Relaxed structures: Hf2SnSSe5

One point defect at a time was put into Hf2SnSSe5: Se vacancy (site 2 of 5); Se vacancy (site 3 of 5); Se-on-Sn antisite. The perfect cell has 36 atoms. Its lattice was held, and the atoms relaxed.

Hf2SnSSe5 (P3m1), relaxed in rVV10:
{"group": "P3m1", "cell": {"a": 3.812, "c": 18.459}, "sites": [["Hf", "1b", "1/3", "2/3", 0.0019], ["Hf", "1b", "1/3", "2/3", 0.3385], ["S", "1a", 0, 0, 0.4121], ["Se", "1a", 0, 0, 0.0874], ["Se", "1a", 0, 0, 0.7532], ["Se", "1c", "2/3", "1/3", 0.2515], ["Se", "1c", "2/3", "1/3", 0.5752], ["Se", "1c", "2/3", "1/3", 0.9162], ["Sn", "1b", "1/3", "2/3", 0.6642]]}

A neutral Se vacancy (site 2 of 5) in Hf2SnSSe5 (P3m1), 36-atom cell, spin-polarized, relaxed in r2SCAN+D3(BJ):
{"group": "P3m1", "cell": {"a": 7.509, "c": 18.533}, "sites": [["Hf", "1b", "1/3", "2/3", 0.0001], ["Hf", "1b", "1/3", "2/3", 0.6621], ["Hf", "3d", 0.3332, 0.1666, 0.6621], ["Hf", "3d", 0.3421, 0.171, 0.9969], ["S", "1c", "2/3", "1/3", 0.5891], ["S", "3d", 0.1668, 0.3335, 0.5893], ["Se", "1a", 0, 0, 0.4214], ["Se", "1a", 0, 0, 0.7474], ["Se", "1c", "2/3", "1/3", 0.2492], ["Se", "1c", "2/3", "1/3", 0.912], ["Se", "3d", 0.0012, 0.5006, 0.421], ["Se", "3d", 0.1653, 0.3305, 0.9165], ["Se", "3d", 0.166, 0.3319, 0.2486], ["Se", "3d", 0.5, 0, 0.7475], ["Se", "3d", 0.5018, 0.0035, 0.0832], ["Sn", "1b", "1/3", "2/3", 0.3343], ["Sn", "3d", 0.3332, 0.1666, 0.3353]]}

A neutral Se vacancy (site 2 of 5) in Hf2SnSSe5 (P3m1), 36-atom cell, spin-polarized, relaxed in rVV10:
{"group": "P3m1", "cell": {"a": 7.623, "c": 18.459}, "sites": [["Hf", "1b", "1/3", "2/3", 0], ["Hf", "1b", "1/3", "2/3", 0.6619], ["Hf", "3d", 0.3332, 0.1666, 0.6619], ["Hf", "3d", 0.3436, 0.1718, 0.9968], ["S", "1c", "2/3", "1/3", 0.5884], ["S", "3d", 0.1668, 0.3336, 0.5887], ["Se", "1a", 0, 0, 0.4245], ["Se", "1a", 0, 0, 0.7492], ["Se", "1c", "2/3", "1/3", 0.2464], ["Se", "1c", "2/3", "1/3", 0.9098], ["Se", "3d", 0, 0.5, 0.7494], ["Se", "3d", 0.0011, 0.5005, 0.4238], ["Se", "3d", 0.1646, 0.3293, 0.2451], ["Se", "3d", 0.1648, 0.3295, 0.9151], ["Se", "3d", 0.5017, 0.0035, 0.0847], ["Sn", "1b", "1/3", "2/3", 0.3334], ["Sn", "3d", 0.3332, 0.1666, 0.3354]]}

A neutral Se vacancy (site 3 of 5) in Hf2SnSSe5 (P3m1), 36-atom cell, relaxed in r2SCAN+D3(BJ):
35
Lattice="7.5087 0 0 -3.7543 6.5027 0 0 0 18.5325" pbc="T T T"
Se 1.838 1.072 1.526
Se 5.587 1.066 1.524
Se -0.044 4.32 1.528
Se 3.708 4.321 1.524
Se 3.721 6.494 4.581
Se 5.24 3.036 4.668
Se 1.805 3.23 4.7
Se -0.064 6.466 4.7
Sn -0.198 2.246 6.005
Sn -1.918 5.224 6.005
Sn 1.864 5.422 6.272
Sn 3.497 2.029 6.758
Se -0.028 4.329 7.801
Se 5.917 1.099 7.875
Se 3.901 4.59 7.875
S 0.067 0.049 10.918
S 3.811 0.045 10.89
S -1.817 3.296 10.911
S 1.936 3.294 10.89
Hf 0.059 2.213 12.263
Hf 3.814 2.213 12.254
Hf -1.817 5.464 12.263
Hf 1.939 5.465 12.252
Se 1.94 1.13 13.838
Se 5.685 1.125 13.833
Se 0.064 4.382 13.836
Se 3.808 4.377 13.833
Se 1.835 3.237 16.945
Se 5.591 3.238 16.947
Se -0.042 6.489 16.945
Se 3.713 6.489 16.949
Hf -0.041 2.155 18.504
Hf 3.712 2.154 18.499
Hf -1.918 5.405 18.504
Hf 1.832 5.403 18.5

A neutral Se vacancy (site 3 of 5) in Hf2SnSSe5 (P3m1), 36-atom cell, relaxed in rVV10:
35
Lattice="7.6231 0 0 -3.8115 6.6018 0 0 0 18.4593" pbc="T T T"
Se 1.862 1.086 1.549
Se 5.666 1.079 1.547
Se 3.758 4.383 1.547
Se -0.05 4.383 1.553
Se 3.774 6.591 4.49
Se 5.313 3.078 4.597
Se 1.866 3.275 4.64
Se -0.052 6.596 4.64
Sn -0.191 2.28 5.953
Sn -1.941 5.313 5.953
Sn 1.898 5.507 6.254
Sn 3.569 2.071 6.793
Se -0.024 4.398 7.818
Se 6.044 1.124 7.9
Se 3.986 4.688 7.9
S 3.863 0.041 10.829
S 1.958 3.341 10.829
S 0.062 0.046 10.868
S -1.851 3.343 10.856
Hf 0.054 2.243 12.211
Hf 3.865 2.242 12.197
Hf -1.851 5.544 12.211
Hf 1.962 5.545 12.203
Se 1.963 1.144 13.814
Se 5.763 1.139 13.808
Se 0.058 4.445 13.813
Se 3.858 4.438 13.808
Se 1.857 3.283 16.846
Se 5.671 3.285 16.849
Se -0.049 6.585 16.846
Se 3.765 6.585 16.851
Hf -0.047 2.186 18.43
Hf 3.763 2.183 18.422
Hf -1.951 5.484 18.43
Hf 1.854 5.482 18.424

A neutral Se-on-Sn antisite in Hf2SnSSe5 (P3m1), 36-atom cell, relaxed in r2SCAN+D3(BJ):
{"group": "P3m1", "cell": {"a": 7.509, "c": 18.533}, "sites": [["Hf", "1a", 0, 0, 0.6615], ["Hf", "1a", 0, 0, 0.9985], ["Hf", "3d", 0.0001, 0.5, 0.9986], ["Hf", "3d", 0.5, 0.0001, 0.6615], ["S", "1b", "1/3", "2/3", 0.5882], ["S", "3d", 0.3333, 0.1666, 0.5885], ["Se", "1a", 0, 0, 0.3358], ["Se", "1b", "1/3", "2/3", 0.2503], ["Se", "1b", "1/3", "2/3", 0.9148], ["Se", "1c", "2/3", "1/3", 0.0829], ["Se", "1c", "2/3", "1/3", 0.4213], ["Se", "1c", "2/3", "1/3", 0.7466], ["Se", "3d", 0.1649, 0.3299, 0.4215], ["Se", "3d", 0.1666, 0.3332, 0.0825], ["Se", "3d", 0.1667, 0.3335, 0.7467], ["Se", "3d", 0.3298, 0.1649, 0.2501], ["Se", "3d", 0.3336, 0.1668, 0.9147], ["Sn", "3d", 0, 0.5, 0.3358]]}

A neutral Se-on-Sn antisite in Hf2SnSSe5 (P3m1), 36-atom cell, relaxed in rVV10:
{"group": "P3m1", "cell": {"a": 7.623, "c": 18.459}, "sites": [["Hf", "1a", 0, 0, 0.6613], ["Hf", "1a", 0, 0, 0.9983], ["Hf", "3d", 0.0001, 0.5, 0.9984], ["Hf", "3d", 0.5, 0.0001, 0.6613], ["S", "1b", "1/3", "2/3", 0.5874], ["S", "3d", 0.3333, 0.1666, 0.5878], ["Se", "1a", 0, 0, 0.3357], ["Se", "1b", "1/3", "2/3", 0.2473], ["Se", "1b", "1/3", "2/3", 0.9129], ["Se", "1c", "2/3", "1/3", 0.0846], ["Se", "1c", "2/3", "1/3", 0.4242], ["Se", "1c", "2/3", "1/3", 0.7483], ["Se", "3d", 0.1648, 0.3295, 0.4245], ["Se", "3d", 0.1666, 0.3332, 0.084], ["Se", "3d", 0.1668, 0.3335, 0.7484], ["Se", "3d", 0.3295, 0.1647, 0.247], ["Se", "3d", 0.3337, 0.1668, 0.9128], ["Sn", "3d", 0.0001, 0.5, 0.3358]]}
